Relaxed structures: Ga3Al2N2P3

Films of Ga3Al2N2P3 with (100) faces were cut to different thicknesses. Each has the bulk's composition, and bare surfaces. Indices refer to the conventional cell of the ordered crystal (I-4m2). The in-plane lattice was held at the bulk's, and all atoms relaxed.

Ga3Al2N2P3 (I-4m2), relaxed in r2SCAN+D3(BJ):
{"group": "I-4m2", "cell": {"a": 3.575, "c": 24.823}, "sites": [["Al", "4e", 0, 0, 0.1922], ["Ga", "2a", 0, 0, 0], ["Ga", "4e", 0, 0, 0.3846], ["N", "4f", 0, 0.5, 0.6563], ["P", "2c", 0, 0.5, 0.25], ["P", "4f", 0, 0.5, 0.0574]]}

The (100) surface of Ga3Al2N2P3 (I-4m2), 3.6 Å film, relaxed in r2SCAN:
20
Lattice="24.9565 0 0 0 3.5874 0 0 0 14.7929" pbc="T T F"
P 18.447 0 3.637
Al 17.397 1.794 4.493
Al 20.497 0 4.642
N 21.155 1.794 4.882
P 24.336 0 5.282
N 15.774 1.794 5.27
Ga 22.967 1.794 5.283
Ga 15.014 0 5.507
P 12.782 0 6.004
Ga 12.564 1.794 7.347
Ga 0.086 0 7.445
P 0.304 1.794 8.789
Ga 2.536 1.794 9.286
N 3.296 0 9.523
Ga 10.489 0 9.51
P 11.858 1.794 9.511
N 8.676 0 9.91
Al 8.019 1.794 10.151
Al 4.919 0 10.3
P 5.969 1.794 11.156

The (100) surface of Ga3Al2N2P3 (I-4m2), 3.6 Å film, relaxed in PBEsol:
20
Lattice="24.8661 0 0 0 3.5856 0 0 0 14.7929" pbc="T T F"
P 18.382 0 3.631
Al 17.362 1.793 4.553
Al 20.392 0 4.729
N 21.044 1.793 4.988
P 24.248 0 5.277
Ga 22.869 1.793 5.34
N 15.753 1.793 5.372
Ga 14.985 0 5.585
P 12.729 0 5.988
Ga 12.515 1.793 7.346
Ga 0.082 0 7.447
P 0.296 1.793 8.805
Ga 2.552 1.793 9.208
N 3.319 0 9.421
Ga 10.436 0 9.453
P 11.815 1.793 9.516
N 8.611 0 9.805
Al 7.959 1.793 10.064
Al 4.929 0 10.24
P 5.949 1.793 11.162

The (100) surface of Ga3Al2N2P3 (I-4m2), 3.6 Å film, relaxed in r2SCAN+D3(BJ):
20
Lattice="24.8233 0 0 0 3.5745 0 0 0 14.7929" pbc="T T F"
P 18.35 0 3.632
Al 17.303 1.787 4.501
Al 20.389 0 4.656
N 21.047 1.787 4.901
P 24.237 0 5.274
N 15.686 1.787 5.288
Ga 22.862 1.787 5.284
Ga 14.921 0 5.517
P 12.685 0 5.991
Ga 12.489 1.787 7.344
Ga 0.077 0 7.449
P 0.273 1.787 8.802
Ga 2.51 1.787 9.276
N 3.274 0 9.505
Ga 10.45 0 9.509
P 11.825 1.787 9.519
N 8.635 0 9.892
Al 7.977 1.787 10.137
Al 4.892 0 10.292
P 5.938 1.787 11.161

The (100) surface of Ga3Al2N2P3 (I-4m2), 5.4 Å film, relaxed in r2SCAN:
30
Lattice="24.9565 0 0 0 3.5874 0 0 0 16.5859" pbc="T T F"
P 14.188 0 6.145
P 18.717 0 6.177
P 23.305 0 6.168
N 3.614 0 6.728
N 8.582 0 6.681
Al 7.951 1.794 6.738
Ga 12.94 1.794 6.72
Ga 2.835 1.794 6.769
Al 17.533 1.794 6.847
Ga 22.1 1.794 6.831
Al 4.683 0 8.293
Ga 9.717 0 8.293
Ga 15.286 0 8.293
Al 19.884 0 8.293
Ga 24.467 0 8.293
P 0.988 1.794 8.293
P 6.161 1.794 8.293
P 11.206 1.794 8.293
N 16.334 1.794 8.293
N 20.808 1.794 8.293
Al 17.533 1.794 9.739
Ga 2.835 1.794 9.817
Al 7.951 1.794 9.848
Ga 22.1 1.794 9.755
N 3.614 0 9.858
N 8.582 0 9.905
Ga 12.94 1.794 9.866
P 14.188 0 10.441
P 18.717 0 10.409
P 23.305 0 10.418

The (100) surface of Ga3Al2N2P3 (I-4m2), 5.4 Å film, relaxed in PBEsol:
30
Lattice="24.8661 0 0 0 3.5856 0 0 0 16.5859" pbc="T T F"
P 14.174 0 6.134
P 18.669 0 6.15
P 23.213 0 6.152
N 3.598 0 6.713
N 8.56 0 6.667
Al 7.944 1.793 6.744
Ga 2.83 1.793 6.773
Ga 12.934 1.793 6.753
Al 17.47 1.793 6.844
Ga 21.979 1.793 6.829
Al 4.66 0 8.293
Ga 9.681 0 8.293
Ga 15.218 0 8.293
Al 19.765 0 8.293
Ga 24.316 0 8.293
P 0.964 1.793 8.293
P 6.138 1.793 8.293
P 11.172 1.793 8.293
N 16.279 1.793 8.293
N 20.705 1.793 8.293
Al 17.47 1.793 9.742
Ga 2.83 1.793 9.813
Al 7.944 1.793 9.842
Ga 12.934 1.793 9.833
Ga 21.979 1.793 9.757
N 3.598 0 9.873
N 8.56 0 9.919
P 18.669 0 10.436
P 23.213 0 10.433
P 14.174 0 10.452

The (100) surface of Ga3Al2N2P3 (I-4m2), 5.4 Å film, relaxed in r2SCAN+D3(BJ):
30
Lattice="24.8233 0 0 0 3.5745 0 0 0 16.5859" pbc="T T F"
P 14.126 0 6.141
P 18.624 0 6.172
P 23.179 0 6.164
N 3.593 0 6.725
N 8.544 0 6.675
Al 7.914 1.787 6.734
Ga 12.879 1.787 6.72
Ga 2.815 1.787 6.765
Al 17.437 1.787 6.843
Ga 21.967 1.787 6.827
Al 4.657 0 8.293
Ga 9.669 0 8.293
Ga 15.201 0 8.293
Al 19.767 0 8.293
Ga 24.319 0 8.293
P 0.976 1.787 8.293
P 6.132 1.787 8.293
P 11.154 1.787 8.293
N 16.25 1.787 8.293
N 20.689 1.787 8.293
Al 17.437 1.787 9.742
Ga 2.815 1.787 9.82
Ga 21.967 1.787 9.759
N 3.593 0 9.861
N 8.544 0 9.911
Al 7.914 1.787 9.851
Ga 12.879 1.787 9.866
P 14.126 0 10.445
P 18.624 0 10.414
P 23.179 0 10.422

The (100) surface of Ga3Al2N2P3 (I-4m2), 7.2 Å film, relaxed in r2SCAN:
40
Lattice="24.9565 0 0 0 3.5874 0 0 0 18.3788" pbc="T T F"
N 3.549 0 6.145
P 22.914 0 6.237
Ga 2.821 1.794 6.199
N 8.773 0 6.315
Al 8.178 1.794 6.284
P 14.464 0 6.646
P 18.646 0 6.895
Ga 13.155 1.794 7.084
Ga 21.961 1.794 7.253
P 6.209 1.794 7.51
Al 4.745 0 7.569
Al 17.545 1.794 7.736
P 1.091 1.794 7.756
Ga 24.603 0 7.873
Ga 9.759 0 7.981
P 11.194 1.794 8.271
Al 19.977 0 8.831
Ga 15.244 0 8.895
N 20.919 1.794 8.867
N 16.295 1.794 9.109
N 3.816 0 9.269
N 8.44 0 9.512
Ga 2.766 1.794 9.484
Al 7.499 1.794 9.548
P 23.672 0 10.108
Ga 22.237 1.794 10.398
Ga 12.125 1.794 10.506
Al 5.067 0 10.643
P 13.57 0 10.622
Al 17.223 1.794 10.81
P 18.688 0 10.869
Ga 9.483 0 11.126
Ga 0.677 0 11.295
P 6.168 1.794 11.484
P 1.986 1.794 11.733
Al 20.656 0 12.095
P 10.436 1.794 12.141
N 21.252 1.794 12.064
Ga 15.299 0 12.18
N 16.027 1.794 12.234

The (100) surface of Ga3Al2N2P3 (I-4m2), 7.2 Å film, relaxed in PBEsol:
40
Lattice="24.8661 0 0 0 3.5856 0 0 0 18.3788" pbc="T T F"
N 3.541 0 6.046
Ga 2.807 1.793 6.122
P 22.757 0 6.202
N 8.801 0 6.301
Al 8.207 1.793 6.268
P 14.476 0 6.731
P 18.558 0 6.936
Ga 13.153 1.793 7.167
Ga 21.829 1.793 7.258
P 6.201 1.793 7.439
Al 4.733 0 7.481
P 1.06 1.793 7.667
Ga 24.478 0 7.805
Al 17.461 1.793 7.815
Ga 9.745 0 7.991
P 11.173 1.793 8.323
Al 19.888 0 8.879
N 20.823 1.793 8.897
Ga 15.182 0 9.002
N 3.789 0 9.17
N 16.222 1.793 9.209
Ga 2.749 1.793 9.376
N 8.39 0 9.482
Al 7.455 1.793 9.5
P 23.606 0 10.055
Ga 22.178 1.793 10.387
Al 5.028 0 10.564
Ga 12.045 1.793 10.574
P 13.493 0 10.712
P 18.634 0 10.939
Al 17.166 1.793 10.897
Ga 9.396 0 11.121
Ga 0.72 0 11.212
P 6.125 1.793 11.442
P 2.043 1.793 11.648
Al 20.64 0 12.11
N 21.234 1.793 12.078
P 10.324 1.793 12.177
Ga 15.24 0 12.257
N 15.974 1.793 12.333

The (100) surface of Ga3Al2N2P3 (I-4m2), 7.2 Å film, relaxed in r2SCAN+D3(BJ):
40
Lattice="24.8233 0 0 0 3.5745 0 0 0 18.3788" pbc="T T F"
N 3.53 0 6.132
P 22.779 0 6.231
Ga 2.801 1.787 6.189
N 8.742 0 6.305
Al 8.145 1.787 6.276
P 14.404 0 6.653
P 18.549 0 6.899
Ga 13.093 1.787 7.09
Ga 21.829 1.787 7.253
P 6.181 1.787 7.503
Al 4.72 0 7.561
Al 17.447 1.787 7.742
P 1.081 1.787 7.751
Ga 24.461 0 7.866
Ga 9.709 0 7.981
P 11.139 1.787 8.279
Al 19.867 0 8.839
Ga 15.16 0 8.906
N 20.803 1.787 8.875
N 16.206 1.787 9.121
N 3.794 0 9.257
N 8.391 0 9.504
Ga 2.748 1.787 9.473
Al 7.455 1.787 9.539
P 23.551 0 10.1
Ga 22.121 1.787 10.398
Ga 12.05 1.787 10.513
Al 5.036 0 10.637
P 13.493 0 10.628
Al 17.131 1.787 10.818
P 18.593 0 10.876
Ga 9.417 0 11.126
Ga 0.681 0 11.289
P 6.137 1.787 11.48
P 1.992 1.787 11.726
Al 20.557 0 12.103
P 10.367 1.787 12.147
N 21.153 1.787 12.074
Ga 15.213 0 12.19
N 15.942 1.787 12.246
